Relaxed structures: AuBiOS

In AuBiOS, every S atom was replaced by Se or Te. Each began in the structure of AuBiOS, and the atoms and the lattice relaxed within its symmetry.

AuBiOS (Cmme), relaxed in OFR2 (VASP):
{"group": "Cmme", "cell": {"a": 5.623, "b": 5.624, "c": 9.137}, "sites": [["Au", "4c", 0, 0, 0], ["Bi", "4g", 0, 0.25, 0.3647], ["O", "4b", 0.25, 0, 0.5], ["S", "4g", 0, 0.25, 0.7891]]}

AuBiOS (Cmme), relaxed in LDA (SIESTA):
{"group": "Cmme", "cell": {"a": 5.57, "b": 5.675, "c": 8.892}, "sites": [["Au", "4c", 0, 0, 0], ["Bi", "4g", 0, 0.25, 0.3597], ["O", "4b", 0.25, 0, 0.5], ["S", "4g", 0, 0.25, 0.7846]]}

AuBiOSe (Cmme), relaxed in OFR2 (VASP):
{"group": "Cmme", "cell": {"a": 5.629, "b": 5.657, "c": 9.648}, "sites": [["Au", "4e", 0.25, 0.25, 0], ["Bi", "4g", 0, 0.25, 0.3716], ["O", "4b", 0.25, 0, 0.5], ["Se", "4g", 0, 0.25, 0.7848]]}

AuBiOSe (Cmme), relaxed in LDA (SIESTA):
{"group": "Cmme", "cell": {"a": 5.607, "b": 5.653, "c": 9.536}, "sites": [["Au", "4c", 0, 0, 0], ["Bi", "4g", 0, 0.25, 0.3687], ["O", "4b", 0.25, 0, 0.5], ["Se", "4g", 0, 0.25, 0.781]]}

AuBiOTe (Cmme), relaxed in PBEsol (our DFT code):
{"group": "Cmme", "cell": {"a": 5.704, "b": 5.741, "c": 10.361}, "sites": [["Au", "4e", 0.25, 0.25, 0], ["Bi", "4g", 0, 0.25, 0.3823], ["O", "4b", 0.25, 0, 0.5], ["Te", "4g", 0, 0.25, 0.7833]]}

AuBiOTe (Cmme), relaxed in OFR2 (VASP):
{"group": "Cmme", "cell": {"a": 5.706, "b": 5.754, "c": 10.376}, "sites": [["Au", "4e", 0.25, 0.25, 0], ["Bi", "4g", 0, 0.25, 0.3825], ["O", "4b", 0.25, 0, 0.5], ["Te", "4g", 0, 0.25, 0.7832]]}

AuBiOSe (Cmme), held on the lattice of AuBiOS, relaxed in r2SCAN (our DFT code):
{"group": "Cmme", "cell": {"a": 5.639, "b": 5.664, "c": 9.237}, "sites": [["Au", "4e", 0.25, 0.25, 0], ["Bi", "4g", 0, 0.25, 0.3693], ["O", "4b", 0.25, 0, 0.5], ["Se", "4g", 0, 0.25, 0.7801]]}

AuBiOSe (Cmme), held on the lattice of AuBiOS, relaxed in PBEsol (our DFT code):
{"group": "Cmme", "cell": {"a": 5.62, "b": 5.628, "c": 9.081}, "sites": [["Au", "4c", 0, 0, 0], ["Bi", "4g", 0, 0.25, 0.3662], ["O", "4b", 0.25, 0, 0.5], ["Se", "4g", 0, 0.25, 0.7781]]}

AuBiOSe (Cmme), held on the lattice of AuBiOS, relaxed in OFR2 (VASP):
{"group": "Cmme", "cell": {"a": 5.623, "b": 5.623, "c": 9.138}, "sites": [["Au", "4e", 0.25, 0.25, 0], ["Bi", "4g", 0, 0.25, 0.3669], ["O", "4b", 0.25, 0, 0.5], ["Se", "4g", 0, 0.25, 0.7783]]}

AuBiOSe (Cmme), held on the lattice of AuBiOS, relaxed in HSE06 (our DFT code):
{"group": "Cmme", "cell": {"a": 5.628, "b": 5.667, "c": 9.209}, "sites": [["Au", "4e", 0.25, 0.25, 0], ["Bi", "4g", 0, 0.25, 0.3701], ["O", "4b", 0.25, 0, 0.5], ["Se", "4g", 0, 0.25, 0.78]]}
